Crystal record: MoNi3Pd4 (P-4m2)

This crystal was modelled from CoNi3Cu4 (P-4m2; itself made from PtNi3 by substitution) by replacing Co by Mo, then replacing Cu by Pd.

How was it computed?
Our DFT code relaxed the cell in r2SCAN, with our DFT code's soft PAW datasets, plane waves to 500 eV, Gaussian smearing of 0.1 eV. That geometry also served for the hybrid HSE06 (our DFT code). A copy was also relaxed with PBEsol (our DFT code) and the machine-learned potential PET-OMat-S.

Computing times, on virtual CPUs of a shared AMD EPYC server
Method | k-points | One run
r2SCAN (our DFT code) | 10×10×5 | 87 s on 1 CPU
r2SCAN (VASP) | 10×10×5 | not given
PBEsol (our DFT code) | 10×10×5 | 52 s on 1 CPU
MS1 (VASP) | 10×10×5 | not given
r2SCAN+rVV10 (our DFT code) | 10×10×5 | 43 s on 1 CPU
HSE06 (our DFT code) | 10×10×5 | 67 s on 8 CPUs
HISS (our DFT code) | 10×10×5 | 72 s on 8 CPUs
PET-OMat-S | n/a | under 1 s on 1 CPU
One run is the wall time to compute the 8-atom cell from scratch, at fixed geometry with those k-points, plus any analysis of its bands, orbitals and charges, which differs between methods.

The properties listed below are for a state with no moment on Ni. HSE06 tends to make a metal's bands too wide and its moments too large, so a GGA is often nearer to measurement. The density of states is a broadened average over interpolated bands, and can be 20% or more from the value at the Fermi level itself.

Where are the atoms?
data_MoNi3Pd4
_symmetry_space_group_name_H-M 'P-4m2'
_symmetry_Int_Tables_number 115
_cell_length_a 3.767
_cell_length_b 3.767
_cell_length_c 7.521
_cell_angle_alpha 90
_cell_angle_beta 90
_cell_angle_gamma 90
loop_
_atom_site_label
_atom_site_fract_x
_atom_site_fract_y
_atom_site_fract_z
Mo1 0 0 0.5
Ni1 0.5 0 0.2572
Ni2 0.5 0.5 0
Pd1 0 0.5 0.2485
Pd2 0 0 0
Pd3 0.5 0.5 0.5

What does the calculation predict?
Formation energy (eV/atom): r2SCAN gives 0.061, PBEsol gives 0.005, PET-OMat-S gives 0.005
Volume per atom (Å³): r2SCAN gives 13.34, PBEsol gives 13.12, PET-OMat-S gives 13.66
Bulk modulus (GPa): PET-OMat-S gives 187
Density of states within 0.4 eV of E_F (states/eV per atom): r2SCAN gives 1.19, HSE06 gives 0.58, PBEsol gives 1.29

It has no band gap in r2SCAN, and the states at the Fermi level are mainly Ni d and Pd d. It has none in HSE06 or HISS either.

What is known of its stability?
At 0 K, PET-OMat-S finds no imaginary vibration in a supercell of 32 atoms. In r2SCAN it is unstable against its elements.